Relaxed structures: Ag2ZnSiO4

In Ag2ZnSiO4, one Si atom in 4 was replaced by V or Nb. All runs used one cell of 32 atoms, in which the atoms and the lattice relaxed.

Ag2ZnSiO4 (Pc), relaxed in LDA+U (SIESTA):
{"group": "Pc", "cell": {"a": 5.438, "b": 5.265, "c": 8.631, "beta": 127.43}, "sites": [["Ag", "2a", 0.7655, 0.2988, 0.2683], ["Ag", "2a", 0.9488, 0.2007, 0.9767], ["O", "2a", 0.2132, 0.1966, 0.5603], ["O", "2a", 0.3437, 0.3811, 0.2669], ["O", "2a", 0.5088, 0.1719, 0.9493], ["O", "2a", 0.9099, 0.2944, 0.7066], ["Si", "2a", 0.2428, 0.3197, 0.7453], ["Zn", "2a", 0.4982, 0.1858, 0.4976]]}

V substituting for Si in Ag2ZnSiO4 (Pc), 1 in 4, relaxed in r2SCAN (our DFT code):
32
Lattice="5.5083 -5.5069 0.0602 -5.5088 -5.5071 0.01 5.4214 0.0447 -6.9821" pbc="T T T"
Zn 2.63 -6.616 -6.903
Zn 8.14 -6.447 -6.868
O 6.231 -6.634 -6.554
O 0.727 -6.605 -6.528
O 3.822 -7.051 -5.454
O 3.804 -1.537 -5.511
Ag 2.647 -9.226 -5.18
Si 5.434 -7.18 -5.229
Ag 2.686 -3.744 -5.185
Si 5.411 -1.672 -5.243
O 5.849 -8.75 -4.998
O 5.809 -3.246 -4.999
O 0.311 -6.326 -3.888
O 5.849 -6.294 -3.908
Zn 0.046 -4.429 -3.561
Ag 2.634 -6.601 -3.478
Zn 5.353 -4.443 -3.539
Ag 2.641 -1.116 -3.514
O -1.909 -4.368 -3.143
O 3.481 -4.38 -3.045
O 1.032 -9.43 -2.024
O 1.068 -3.884 -2.01
Ag 0.044 -1.594 -1.751
V 2.719 -9.314 -1.716
Ag -0.081 -7.099 -1.7
Si 2.681 -3.793 -1.743
O 3.117 -2.23 -1.501
O 3.172 -7.677 -1.418
O -2.4 -4.759 -0.384
O 3.069 -4.653 -0.399
Ag -0.129 -9.966 0
Ag -0.046 -4.44 -0.031

V substituting for Si in Ag2ZnSiO4 (Pc), 1 in 4, relaxed in PBEsol (our DFT code):
32
Lattice="5.564 -5.425 0.0499 -5.5635 -5.4243 -0.0098 5.4692 0.025 -6.8832" pbc="T T T"
Zn 2.655 -6.501 -6.816
Zn 8.224 -6.339 -6.773
O 6.312 -6.513 -6.476
O 0.749 -6.487 -6.449
O 3.86 -1.562 -5.45
O 3.879 -6.967 -5.404
Si 5.498 -7.118 -5.175
Si 5.473 -1.701 -5.171
Ag 2.67 -3.686 -5.059
Ag 2.638 -9.068 -5.049
O 5.908 -8.707 -5.014
O 5.877 -3.291 -4.986
O 0.305 -6.323 -3.79
O 5.903 -6.286 -3.803
Ag 2.63 -1.056 -3.558
Ag 2.616 -6.485 -3.523
Zn 0.063 -4.415 -3.526
Zn 5.412 -4.425 -3.478
O -1.888 -4.326 -3.108
O 3.538 -4.342 -3.002
O 1.079 -9.29 -2.038
O 1.1 -3.835 -2
V 2.767 -9.142 -1.724
Si 2.717 -3.705 -1.723
Ag -0.003 -1.622 -1.657
Ag -0.124 -7.064 -1.617
O 3.197 -7.488 -1.47
O 3.131 -2.12 -1.538
O -2.421 -4.614 -0.336
O 3.111 -4.51 -0.334
Ag -0.156 -9.824 -0.128
Ag -0.109 -4.374 -0.124

V substituting for Si in Ag2ZnSiO4 (Pc), 1 in 4, relaxed in r2SCAN+rVV10 (our DFT code):
32
Lattice="5.4932 -5.4514 0.0715 -5.4971 -5.4549 0.007 5.399 0.0513 -6.9569" pbc="T T T"
Zn 2.615 -6.542 -6.871
Zn 8.112 -6.37 -6.824
O 6.209 -6.559 -6.525
O 0.717 -6.529 -6.504
O 3.786 -1.53 -5.491
O 3.803 -6.979 -5.427
Si 5.413 -7.114 -5.205
Ag 2.671 -3.723 -5.15
Si 5.392 -1.661 -5.223
Ag 2.633 -9.147 -5.132
O 5.827 -8.684 -4.991
O 5.795 -3.234 -4.994
O 0.301 -6.28 -3.863
O 5.83 -6.244 -3.876
Ag 2.611 -6.545 -3.466
Zn 0.048 -4.386 -3.547
Zn 5.336 -4.398 -3.516
Ag 2.624 -1.093 -3.512
O -1.899 -4.329 -3.132
O 3.469 -4.345 -3.025
O 1.023 -9.318 -2.017
O 1.059 -3.83 -2.001
V 2.71 -9.209 -1.701
Ag -0.083 -7.021 -1.679
Si 2.67 -3.743 -1.731
Ag 0.037 -1.557 -1.734
O 3.113 -2.182 -1.504
O 3.174 -7.575 -1.411
O -2.405 -4.696 -0.371
O 3.052 -4.586 -0.378
Ag -0.14 -9.868 -0.02
Ag -0.068 -4.397 -0.049

V substituting for Si in Ag2ZnSiO4 (Pc), 1 in 4, relaxed in HSE06 (our DFT code):
32
Lattice="5.5168 -5.5843 0.0163 -5.5104 -5.5776 -0.0048 5.4449 0.0044 -7.0316" pbc="T T T"
Ag 5.346 -10.083 -7.014
Zn 2.652 -6.749 -6.998
Zn 8.159 -6.584 -6.978
Ag 5.452 -4.484 -7.024
O 6.239 -6.759 -6.637
O 6.25 -1.148 -6.597
O 3.823 -1.574 -5.558
O 3.836 -7.205 -5.533
Ag 2.66 -9.371 -5.313
Si 5.451 -7.299 -5.303
Ag 2.718 -3.772 -5.269
Si 5.432 -1.703 -5.289
O 5.888 -8.861 -5.052
O 5.834 -3.273 -5.025
O 0.327 -6.408 -3.96
O 5.848 -6.395 -3.986
Ag 2.67 -6.652 -3.556
Zn 0.052 -4.508 -3.597
Zn 5.37 -4.53 -3.605
Ag 2.66 -1.138 -3.552
O -1.915 -4.409 -3.158
O 3.493 -4.428 -3.094
O 1.057 -9.613 -2.078
O 1.081 -3.979 -2.032
V 2.726 -9.464 -1.78
Ag -0.09 -7.254 -1.763
Si 2.695 -3.866 -1.78
Ag 0.049 -1.707 -1.777
O 3.136 -7.831 -1.468
O 3.102 -2.296 -1.523
O 3.108 -4.747 -0.458
O -2.377 -4.843 -0.441

V substituting for Si in Ag2ZnSiO4 (Pc), 1 in 4, relaxed in LDA+U (SIESTA):
32
Lattice="5.4916 -5.2791 0.046 -5.5084 -5.296 -0.0341 5.3934 0.0148 -6.8557" pbc="T T T"
Zn 2.617 -6.347 -6.81
Zn 8.114 -6.175 -6.769
O 6.221 -6.345 -6.466
O 0.732 -6.305 -6.433
O 3.801 -1.576 -5.463
O 3.806 -6.805 -5.389
Si 5.421 -6.959 -5.167
Si 5.407 -1.688 -5.159
Ag 2.618 -8.895 -5.025
O 5.838 -8.545 -5.044
Ag 2.636 -3.652 -5.028
O 5.839 -3.268 -4.996
O 0.255 -6.228 -3.771
O 5.822 -6.173 -3.775
Ag 2.534 -6.303 -3.556
Ag 2.59 -1.036 -3.609
Zn 0.056 -4.327 -3.531
Zn 5.345 -4.324 -3.466
O -1.869 -4.255 -3.106
O 3.495 -4.237 -2.983
O 1.018 -9.047 -2.045
O 1.059 -3.731 -2.012
V 2.714 -8.89 -1.736
Si 2.667 -3.58 -1.727
Ag -0.149 -6.892 -1.602
O 3.073 -1.994 -1.572
Ag -0.014 -1.577 -1.616
O 3.16 -7.225 -1.527
O -2.398 -4.456 -0.31
O 3.047 -4.338 -0.317
Ag -0.201 -9.549 -0.159
Ag -0.122 -4.243 -0.139

Nb substituting for Si in Ag2ZnSiO4 (Pc), 1 in 4, relaxed in r2SCAN (our DFT code):
32
Lattice="5.5421 -5.5616 0.0954 -5.5287 -5.5468 0.0463 5.4487 0.0822 -7.0027" pbc="T T T"
Zn 2.656 -6.673 -6.846
Zn 8.197 -6.4 -6.807
O 6.269 -1.122 -6.556
O 6.287 -6.689 -6.537
O 3.829 -1.467 -5.497
O 3.875 -7.129 -5.428
Si 5.434 -1.665 -5.254
Si 5.49 -7.234 -5.21
Ag 2.607 -9.227 -5.11
Ag 2.72 -3.682 -5.137
O 5.92 -8.799 -4.967
O 5.772 -3.257 -5.015
O 0.371 -6.364 -3.877
O 5.893 -6.319 -3.904
Zn 0.101 -4.457 -3.582
Zn 5.33 -4.477 -3.559
Ag 2.676 -6.656 -3.462
Ag 2.648 -1.144 -3.49
O -1.86 -4.432 -3.211
O 3.47 -4.431 -3.016
O 0.913 -9.467 -1.977
O 1.072 -3.895 -1.992
Ag 0.108 -1.564 -1.783
Ag -0.089 -7.107 -1.686
Si 2.688 -3.815 -1.715
Nb 2.735 -9.373 -1.65
O 3.139 -2.252 -1.49
O 3.261 -7.619 -1.345
O 3.064 -4.646 -0.349
O -2.402 -4.846 -0.245
Ag -0.01 -4.537 -0.034
Ag -0.136 -10.118 0.091

Nb substituting for Si in Ag2ZnSiO4 (Pc), 1 in 4, relaxed in PBEsol (our DFT code):
32
Lattice="5.5405 -5.5429 0.1442 -5.5206 -5.5219 0.059 5.4205 0.1188 -6.8958" pbc="T T T"
Zn 2.642 -6.588 -6.706
Zn 8.181 -6.323 -6.639
O 6.239 -1.076 -6.476
O 6.269 -6.618 -6.418
O 3.799 -1.454 -5.389
O 3.849 -7.054 -5.285
Si 5.415 -1.652 -5.172
Si 5.472 -7.19 -5.093
Ag 2.677 -3.594 -4.997
O 5.765 -3.255 -4.961
Ag 2.58 -9.112 -4.927
O 5.891 -8.772 -4.881
O 0.381 -6.331 -3.776
O 5.9 -6.286 -3.775
Zn 0.101 -4.42 -3.516
Zn 5.31 -4.443 -3.481
Ag 2.621 -1.118 -3.396
Ag 2.643 -6.662 -3.323
O -1.864 -4.429 -3.173
O 3.443 -4.451 -2.962
O 0.903 -9.382 -1.9
O 1.058 -3.839 -1.924
Ag 0.123 -1.515 -1.757
Si 2.685 -3.788 -1.656
Nb 2.731 -9.32 -1.571
Ag -0.061 -7.062 -1.628
O 3.184 -2.227 -1.459
O 3.306 -7.579 -1.273
O 3.063 -4.6 -0.267
O -2.42 -4.793 -0.191
Ag -0.073 -4.56 -0.068
Ag -0.145 -10.107 0.086

Nb substituting for Si in Ag2ZnSiO4 (Pc), 1 in 4, relaxed in r2SCAN+rVV10 (our DFT code):
32
Lattice="5.5175 -5.5163 0.1149 -5.5082 -5.5058 0.0519 5.4176 0.0997 -6.9768" pbc="T T T"
Zn 2.634 -6.603 -6.801
Zn 8.153 -6.325 -6.75
O 6.249 -6.625 -6.507
O 6.231 -1.097 -6.537
O 3.801 -1.447 -5.467
O 3.845 -7.059 -5.386
Si 5.459 -7.171 -5.179
Si 5.405 -1.645 -5.235
Ag 2.703 -3.651 -5.094
Ag 2.587 -9.154 -5.048
O 5.744 -3.236 -5.004
O 5.887 -8.735 -4.943
O 0.371 -6.313 -3.853
O 5.873 -6.262 -3.874
Zn 0.103 -4.411 -3.563
Zn 5.302 -4.429 -3.535
Ag 2.63 -1.122 -3.465
Ag 2.656 -6.617 -3.418
O -1.85 -4.401 -3.195
O 3.448 -4.405 -2.99
O 0.896 -9.37 -1.951
O 1.058 -3.841 -1.974
Ag 0.105 -1.522 -1.781
Ag -0.087 -7.032 -1.672
Si 2.672 -3.774 -1.695
Nb 2.718 -9.29 -1.618
O 3.139 -2.217 -1.481
O 3.264 -7.544 -1.315
O 3.039 -4.594 -0.322
O -2.406 -4.8 -0.224
Ag -0.031 -4.507 -0.043
Ag -0.147 -10.041 0.094

Nb substituting for Si in Ag2ZnSiO4 (Pc), 1 in 4, relaxed in HSE06 (our DFT code):
32
Lattice="5.5474 -5.6137 0.0282 -5.565 -5.6297 0.0176 5.4938 0.0375 -7.0397" pbc="T T T"
Ag 5.354 -10.178 -6.975
Zn 2.667 -6.819 -6.963
Zn 8.217 -6.526 -6.926
O 6.292 -6.772 -6.617
O 6.308 -1.172 -6.601
O 3.884 -7.284 -5.527
O 3.866 -1.503 -5.53
Ag 2.612 -9.386 -5.254
Si 5.5 -7.342 -5.297
Si 5.474 -1.698 -5.29
Ag 2.761 -3.708 -5.249
O 5.965 -8.898 -5.052
O 5.807 -3.289 -5.043
O 0.372 -6.46 -3.953
O 5.872 -6.424 -3.982
Ag 2.699 -6.719 -3.559
Zn 5.354 -4.562 -3.62
Zn 0.096 -4.549 -3.627
Ag 2.667 -1.116 -3.529
O -1.865 -4.475 -3.229
O 3.479 -4.469 -3.093
O 0.913 -9.649 -2.059
O 1.088 -3.996 -2.038
Ag -0.12 -7.278 -1.751
Si 2.702 -3.881 -1.777
Ag 0.081 -1.701 -1.785
Nb 2.72 -9.504 -1.744
O 3.121 -2.311 -1.537
O 3.19 -7.75 -1.414
O 3.102 -4.726 -0.426
O -2.405 -4.939 -0.305
Ag 0.01 -4.54 -0.025

Nb substituting for Si in Ag2ZnSiO4 (Pc), 1 in 4, relaxed in LDA+U (SIESTA):
32
Lattice="5.3534 -5.4496 0.2055 -5.409 -5.5032 0.1119 5.2688 0.2271 -6.8651" pbc="T T T"
Zn 2.508 -6.444 -6.574
Zn 7.887 -6.151 -6.532
O 6.007 -0.974 -6.502
O 6 -6.508 -6.393
O 3.634 -1.344 -5.312
Si 5.254 -1.526 -5.156
O 3.65 -6.848 -5.109
Si 5.274 -7.006 -5.006
Ag 2.628 -3.5 -4.959
O 5.622 -3.116 -4.903
Ag 2.513 -8.959 -4.828
O 5.686 -8.582 -4.766
O 0.398 -6.164 -3.755
O 5.798 -6.067 -3.756
Zn 0.063 -4.289 -3.464
Zn 5.116 -4.276 -3.439
Ag 2.618 -1.12 -3.271
O -1.887 -4.415 -3.153
Ag 2.564 -6.6 -3.091
O 3.263 -4.388 -2.927
O 0.732 -9.215 -1.757
O 0.923 -3.702 -1.841
Ag 0.105 -1.405 -1.839
Ag -0.099 -6.921 -1.672
Si 2.551 -3.726 -1.6
Nb 2.567 -9.224 -1.455
O 3.138 -2.208 -1.372
O 3.248 -7.524 -1.131
O 2.903 -4.566 -0.226
O -2.4 -4.796 -0.141
Ag -0.085 -4.54 0.029
Ag -0.231 -9.986 0.216
